Crystal record: In2GaAl3Sb5As (Cm)

This crystal was built from In2GaAl3Sb6 (Cm; itself made from InAlSb2 by substitution) by replacing 16.7% of the Sb by As in an ordered pattern.

How was it computed?
The geometry is from r2SCAN (VASP, 450 eV cutoff) under symmetry constraints. Single-point runs followed with the hybrid HSE06@PBE (GPAW). Values from PBEsol (VASP) follow a separate relaxation.

Computing times, on virtual CPUs of a shared Intel Xeon server
Method | k-points | One run
r2SCAN (VASP) | 6×6×2 | not given
r2SCAN (GPAW) | 6×6×2 | 29 min on 8 CPUs
PBEsol (VASP) | 6×6×2 | not given
mBJ (VASP) | 6×6×2 | not given
HSE06@PBE (GPAW) | 4×4×1 | 5.3 min on 4 CPUs
One run is the wall time to compute the 12-atom cell from scratch, at fixed geometry with those k-points, plus any analysis of its bands, orbitals and charges, which differs between methods.

Where are the atoms?
The crystal is monoclinic (Cm). Its primitive cell in fractional coordinates:
a, b, c = 7.595, 7.595, 12.451 Å; α, β, γ = 114.02°, 114.02°, 33.7°
Al 0.3318 0.3318 0.6693
Al 0.6644 0.6644 0.3277
Al 0.0096 0.0096 0.003
Ga 0.3258 0.3258 0.1549
In 0.6702 0.6702 0.8509
In 0.9975 0.9975 0.4943
As 0.1668 0.1668 0.9705
Sb 0.8407 0.8407 0.7966
Sb 0.4976 0.4976 0.6318
Sb 0.174 0.174 0.455
Sb 0.8246 0.8246 0.2751
Sb 0.4969 0.4969 0.1209

What does the calculation predict?
Property | r2SCAN | HSE06@PBE | PBEsol
Band gap (eV) | 0.64 | 0.83 | 0.26
Formation energy (eV/atom) | −0.273 | n/a | −0.121
Volume per atom (Å³) | 30.06 | n/a | 29.76
Harmonic-mean electron mass (m_e) | 0.057 | n/a | n/a
Harmonic-mean hole mass (m_e) | 0.12 | n/a | n/a

In r2SCAN the gap is direct; the valence edge is mainly Sb p.

What is known of its stability?
At 0 K, the machine-learned potential PET-OMat-S finds no imaginary vibration in a supercell of 48 atoms. Its r2SCAN energy of mixing from In2GaAl3Sb6 and In2GaAl3As6 in the Cm structure is +7 meV/atom.